Relaxed structures: SmRh

Films of SmRh with (110) faces were cut to different thicknesses. Each has the bulk's composition, and bare surfaces. The in-plane lattice was held at the bulk's, and all atoms relaxed.

The (110) surface of SmRh (Pm-3m), 4.8 Å film, spin-polarized, relaxed in PBEsol:
4
Lattice="3.4173 0 0 0 4.8329 0 0 0 15.4165" pbc="T T F"
Sm 0 2.416 6.313
Rh 1.709 0 6.939
Rh 1.709 2.416 8.478
Sm 0 0 9.104

The (110) surface of SmRh (Pm-3m), 7.2 Å film, spin-polarized, relaxed in PBEsol:
6
Lattice="3.4173 0 0 0 4.8329 0 0 0 17.8329" pbc="T T F"
Sm 0 2.416 6.394
Rh 1.709 0 6.773
Sm 0 0 8.916
Rh 1.709 2.416 8.916
Rh 1.709 0 11.06
Sm 0 2.416 11.439

The (110) surface of SmRh (Pm-3m), 9.7 Å film, spin-polarized, relaxed in PBEsol:
8
Lattice="3.4173 0 0 0 4.8329 0 0 0 20.2494" pbc="T T F"
Sm 0 2.416 6.372
Rh 1.709 0 6.863
Rh 1.709 2.416 8.728
Sm 0 0 9.014
Sm 0 2.416 11.235
Rh 1.709 0 11.521
Rh 1.709 2.416 13.387
Sm 0 0 13.878
